Relaxed structures: Hf3Zr4N7

One point defect at a time was put into Hf3Zr4N7: Hf vacancy (site 1 of 2); Hf vacancy (site 2 of 2). The perfect cell has 42 atoms. Its lattice was held, and the atoms relaxed.

Hf3Zr4N7 (C2/m), relaxed in r2SCAN:
{"group": "C2/m", "cell": {"a": 5.585, "b": 3.225, "c": 18.538, "beta": 95.76}, "sites": [["Hf", "2a", 0, 0, 0], ["Hf", "4i", 0.143, 0, 0.4288], ["N", "2d", 0, 0.5, 0.5], ["N", "4i", 0.0716, 0, 0.2148], ["N", "4i", 0.1438, 0.5, 0.9315], ["N", "4i", 0.213, 0, 0.639], ["Zr", "4i", 0.0712, 0.5, 0.7137], ["Zr", "4i", 0.2145, 0.5, 0.1435]]}

Hf3Zr4N7 (C2/m), relaxed in PBEsol:
{"group": "C2/m", "cell": {"a": 5.55, "b": 3.204, "c": 18.405, "beta": 95.77}, "sites": [["Hf", "2a", 0, 0, 0], ["Hf", "4i", 0.143, 0, 0.4288], ["N", "2d", 0, 0.5, 0.5], ["N", "4i", 0.0716, 0, 0.2147], ["N", "4i", 0.1436, 0.5, 0.9309], ["N", "4i", 0.2132, 0, 0.6397], ["Zr", "4i", 0.0713, 0.5, 0.7138], ["Zr", "4i", 0.2145, 0.5, 0.1434]]}

A neutral Hf vacancy (site 1 of 2) in Hf3Zr4N7 (C2/m), 42-atom cell, relaxed in r2SCAN:
41
Lattice="-4.8368 -2.7925 0 4.8368 -2.7925 0 1.6123 0.9308 18.4439" pbc="T T T"
Hf -1.611 -2.792 0.014
N 0.002 -3.728 1.261
N 3.222 -3.72 1.261
N 1.613 -0.93 1.261
Zr 0 -1.862 2.631
Zr 1.608 -4.652 2.655
Zr 3.224 -1.866 2.655
N -1.615 -2.794 3.966
N 1.613 -2.793 3.97
N 4.837 -2.791 3.97
Zr 0.002 -3.706 5.298
Zr -1.597 -0.937 5.298
Zr 1.597 -0.94 5.296
N -3.226 -1.862 6.684
N 0 -1.861 6.666
N 3.224 -1.862 6.684
Hf -1.57 -2.768 7.957
Hf 1.564 -2.767 7.962
Hf -0.002 -0.054 7.962
N 0.001 -3.818 9.177
N 3.143 -3.676 9.177
N 1.692 -0.885 9.179
Hf -3.224 -1.862 10.555
Hf 3.225 -1.862 10.555
N -1.7 -2.843 11.832
N 1.701 -2.845 11.833
N 4.836 -2.689 11.833
Zr 0.002 -3.648 13.121
Zr -1.546 -0.967 13.121
Zr 1.551 -0.966 13.125
N -3.223 -1.861 14.447
N 3.226 -1.861 14.447
N 0 -1.862 14.479
Zr -1.587 -2.778 15.771
Zr 1.588 -2.781 15.77
Zr -0.002 -0.027 15.77
N 0 -3.725 17.169
N 3.223 -3.722 17.169
N 1.614 -0.93 17.17
Hf 1.613 -4.652 18.43
Hf 3.226 -1.862 18.43

A neutral Hf vacancy (site 1 of 2) in Hf3Zr4N7 (C2/m), 42-atom cell, relaxed in PBEsol:
41
Lattice="-4.8063 -2.7749 0 4.8063 -2.7749 0 1.6021 0.925 18.312" pbc="T T T"
Hf -1.601 -2.775 0.007
N 0.001 -3.703 1.263
N 3.202 -3.698 1.263
N 1.603 -0.925 1.263
Zr 1.599 -4.624 2.633
Zr 3.204 -1.853 2.633
Zr 0.001 -1.85 2.616
N -1.604 -2.776 3.938
N 1.603 -2.775 3.94
N 4.806 -2.774 3.94
Zr 0.002 -3.688 5.259
Zr -1.591 -0.929 5.259
Zr 1.591 -0.932 5.258
N -3.205 -1.85 6.626
N 3.204 -1.851 6.626
N 0 -1.85 6.601
Hf -1.559 -2.75 7.9
Hf 1.555 -2.749 7.905
Hf -0.001 -0.054 7.905
N 0 -3.779 9.119
N 3.136 -3.66 9.119
N 1.67 -0.886 9.12
Hf -3.204 -1.851 10.475
Hf 3.204 -1.849 10.475
N -1.675 -2.817 11.753
N 1.676 -2.818 11.754
N 4.806 -2.689 11.754
Zr 0.001 -3.633 13.027
Zr -1.544 -0.957 13.027
Zr 1.548 -0.956 13.031
N -3.203 -1.849 14.345
N 3.205 -1.85 14.345
N 0 -1.85 14.378
Zr -1.585 -2.765 15.663
Zr 1.586 -2.767 15.662
Zr -0.002 -0.018 15.662
N 0 -3.701 17.037
N 3.204 -3.699 17.037
N 1.604 -0.924 17.037
Hf 1.603 -4.624 18.298
Hf 3.206 -1.85 18.298

A neutral Hf vacancy (site 2 of 2) in Hf3Zr4N7 (C2/m), 42-atom cell, relaxed in r2SCAN:
{"group": "C2/m", "cell": {"a": 5.585, "b": 9.674, "c": 18.538, "beta": 95.76}, "sites": [["Hf", "4g", 0, 0.3333, 0], ["Hf", "4i", 0.1429, 0, 0.4295], ["Hf", "8j", 0.1424, 0.3331, 0.4283], ["N", "2d", 0, 0.5, 0.5], ["N", "4h", 0, 0.167, 0.5], ["N", "4i", 0.0714, 0, 0.2142], ["N", "4i", 0.1239, 0.5, 0.9283], ["N", "4i", 0.2136, 0, 0.6394], ["N", "8j", 0.0706, 0.3333, 0.2125], ["N", "8j", 0.1523, 0.1764, 0.9282], ["N", "8j", 0.213, 0.3331, 0.6394], ["Zr", "4i", 0.0755, 0.5, 0.715], ["Zr", "4i", 0.2245, 0.5, 0.1412], ["Zr", "8j", 0.0696, 0.1651, 0.715], ["Zr", "8j", 0.2074, 0.161, 0.1409]]}

A neutral Hf vacancy (site 2 of 2) in Hf3Zr4N7 (C2/m), 42-atom cell, relaxed in PBEsol:
{"group": "C2/m", "cell": {"a": 5.55, "b": 9.613, "c": 18.405, "beta": 95.77}, "sites": [["Hf", "4g", 0, 0.3334, 0], ["Hf", "4i", 0.1429, 0, 0.4292], ["Hf", "8j", 0.1424, 0.3332, 0.4283], ["N", "2d", 0, 0.5, 0.5], ["N", "4h", 0, 0.1669, 0.5], ["N", "4i", 0.0714, 0, 0.2144], ["N", "4i", 0.1269, 0.5, 0.9283], ["N", "4i", 0.2137, 0, 0.6401], ["N", "8j", 0.0706, 0.3333, 0.2126], ["N", "8j", 0.1508, 0.1748, 0.9282], ["N", "8j", 0.2133, 0.3332, 0.6401], ["Zr", "4i", 0.0744, 0.5, 0.715], ["Zr", "4i", 0.2238, 0.5, 0.141], ["Zr", "8j", 0.0701, 0.1656, 0.715], ["Zr", "8j", 0.2079, 0.1613, 0.1408]]}
